Relaxed structures: Al2BP3

Biaxial strain was applied to Al2BP3 in the (0001) plane. Positive strain is tensile. Indices refer to the conventional cell of the ordered crystal (P3m1). On the cubic axes of the simpler crystal in which B and Al aren't told apart, (0001) is of the type {111}. The atoms and the rest of the lattice relaxed, so that the only stress is the imposed one.

Al2BP3 (P3m1), relaxed in vdW-DF-cx (VASP):
{"group": "P3m1", "cell": {"a": 3.651, "c": 9.154}, "sites": [["Al", "1a", 0, 0, 0.9862], ["Al", "1c", "2/3", "1/3", 0.3438], ["B", "1b", "1/3", "2/3", 0.6608], ["P", "1a", 0, 0, 0.7271], ["P", "1b", "1/3", "2/3", 0.445], ["P", "1c", "2/3", "1/3", 0.0872]]}

Al2BP3 (P3m1), -0.5% biaxial strain in the (0001) plane, relaxed in r2SCAN (VASP):
{"group": "P3m1", "cell": {"a": 3.635, "c": 9.142}, "sites": [["Al", "1a", 0, 0, 0.9866], ["Al", "1c", "2/3", "1/3", 0.3437], ["B", "1b", "1/3", "2/3", 0.6602], ["P", "1a", 0, 0, 0.7278], ["P", "1b", "1/3", "2/3", 0.4445], ["P", "1c", "2/3", "1/3", 0.0872]]}

Al2BP3 (P3m1), -0.5% biaxial strain in the (0001) plane, relaxed in PBEsol (Quantum ESPRESSO):
{"group": "P3m1", "cell": {"a": 3.617, "c": 9.155}, "sites": [["Al", "1a", 0, 0, 0.9851], ["Al", "1c", "2/3", "1/3", 0.3434], ["B", "1b", "1/3", "2/3", 0.661], ["P", "1a", 0, 0, 0.7265], ["P", "1b", "1/3", "2/3", 0.4462], ["P", "1c", "2/3", "1/3", 0.0876]]}

Al2BP3 (P3m1), -0.5% biaxial strain in the (0001) plane, relaxed in vdW-DF-cx (VASP):
{"group": "P3m1", "cell": {"a": 3.632, "c": 9.175}, "sites": [["Al", "1a", 0, 0, 0.9856], ["Al", "1c", "2/3", "1/3", 0.3434], ["B", "1b", "1/3", "2/3", 0.6608], ["P", "1a", 0, 0, 0.727], ["P", "1b", "1/3", "2/3", 0.4456], ["P", "1c", "2/3", "1/3", 0.0876]]}

Al2BP3 (P3m1), -1% biaxial strain in the (0001) plane, relaxed in r2SCAN (VASP):
{"group": "P3m1", "cell": {"a": 3.617, "c": 9.162}, "sites": [["Al", "1a", 0, 0, 0.9861], ["Al", "1c", "2/3", "1/3", 0.3434], ["B", "1b", "1/3", "2/3", 0.6603], ["P", "1a", 0, 0, 0.7277], ["P", "1b", "1/3", "2/3", 0.445], ["P", "1c", "2/3", "1/3", 0.0875]]}

Al2BP3 (P3m1), -1% biaxial strain in the (0001) plane, relaxed in PBEsol (Quantum ESPRESSO):
{"group": "P3m1", "cell": {"a": 3.598, "c": 9.176}, "sites": [["Al", "1a", 0, 0, 0.9845], ["Al", "1c", "2/3", "1/3", 0.3431], ["B", "1b", "1/3", "2/3", 0.6611], ["P", "1a", 0, 0, 0.7265], ["P", "1b", "1/3", "2/3", 0.4468], ["P", "1c", "2/3", "1/3", 0.088]]}

Al2BP3 (P3m1), -1% biaxial strain in the (0001) plane, relaxed in vdW-DF-cx (VASP):
{"group": "P3m1", "cell": {"a": 3.614, "c": 9.196}, "sites": [["Al", "1a", 0, 0, 0.985], ["Al", "1c", "2/3", "1/3", 0.3431], ["B", "1b", "1/3", "2/3", 0.6609], ["P", "1a", 0, 0, 0.727], ["P", "1b", "1/3", "2/3", 0.4461], ["P", "1c", "2/3", "1/3", 0.088]]}

Al2BP3 (P3m1), -1.5% biaxial strain in the (0001) plane, relaxed in r2SCAN (VASP):
{"group": "P3m1", "cell": {"a": 3.599, "c": 9.181}, "sites": [["Al", "1a", 0, 0, 0.9855], ["Al", "1c", "2/3", "1/3", 0.343], ["B", "1b", "1/3", "2/3", 0.6604], ["P", "1a", 0, 0, 0.7277], ["P", "1b", "1/3", "2/3", 0.4455], ["P", "1c", "2/3", "1/3", 0.0879]]}

Al2BP3 (P3m1), -1.5% biaxial strain in the (0001) plane, relaxed in PBEsol (Quantum ESPRESSO):
{"group": "P3m1", "cell": {"a": 3.58, "c": 9.197}, "sites": [["Al", "1a", 0, 0, 0.9839], ["Al", "1c", "2/3", "1/3", 0.3427], ["B", "1b", "1/3", "2/3", 0.6612], ["P", "1a", 0, 0, 0.7265], ["P", "1b", "1/3", "2/3", 0.4473], ["P", "1c", "2/3", "1/3", 0.0884]]}

Al2BP3 (P3m1), -1.5% biaxial strain in the (0001) plane, relaxed in vdW-DF-cx (VASP):
{"group": "P3m1", "cell": {"a": 3.596, "c": 9.217}, "sites": [["Al", "1a", 0, 0, 0.9843], ["Al", "1c", "2/3", "1/3", 0.3427], ["B", "1b", "1/3", "2/3", 0.661], ["P", "1a", 0, 0, 0.727], ["P", "1b", "1/3", "2/3", 0.4466], ["P", "1c", "2/3", "1/3", 0.0884]]}

Al2BP3 (P3m1), -1.5% biaxial strain in the (0001) plane, other dimensions held, relaxed in r2SCAN (VASP):
{"group": "P3m1", "cell": {"a": 3.599, "c": 9.123}, "sites": [["Al", "1a", 0, 0, 0.9857], ["Al", "1c", "2/3", "1/3", 0.3431], ["B", "1b", "1/3", "2/3", 0.6607], ["P", "1a", 0, 0, 0.7277], ["P", "1b", "1/3", "2/3", 0.4452], ["P", "1c", "2/3", "1/3", 0.0876]]}

Al2BP3 (P3m1), -1.5% biaxial strain in the (0001) plane, other dimensions held, relaxed in PBEsol (Quantum ESPRESSO):
{"group": "P3m1", "cell": {"a": 3.58, "c": 9.134}, "sites": [["Al", "1a", 0, 0, 0.9841], ["Al", "1c", "2/3", "1/3", 0.3428], ["B", "1b", "1/3", "2/3", 0.6616], ["P", "1a", 0, 0, 0.7264], ["P", "1b", "1/3", "2/3", 0.447], ["P", "1c", "2/3", "1/3", 0.0881]]}

Al2BP3 (P3m1), -1.5% biaxial strain in the (0001) plane, other dimensions held, relaxed in vdW-DF-cx (VASP):
{"group": "P3m1", "cell": {"a": 3.596, "c": 9.154}, "sites": [["Al", "1a", 0, 0, 0.9846], ["Al", "1c", "2/3", "1/3", 0.3428], ["B", "1b", "1/3", "2/3", 0.6613], ["P", "1a", 0, 0, 0.7269], ["P", "1b", "1/3", "2/3", 0.4463], ["P", "1c", "2/3", "1/3", 0.088]]}
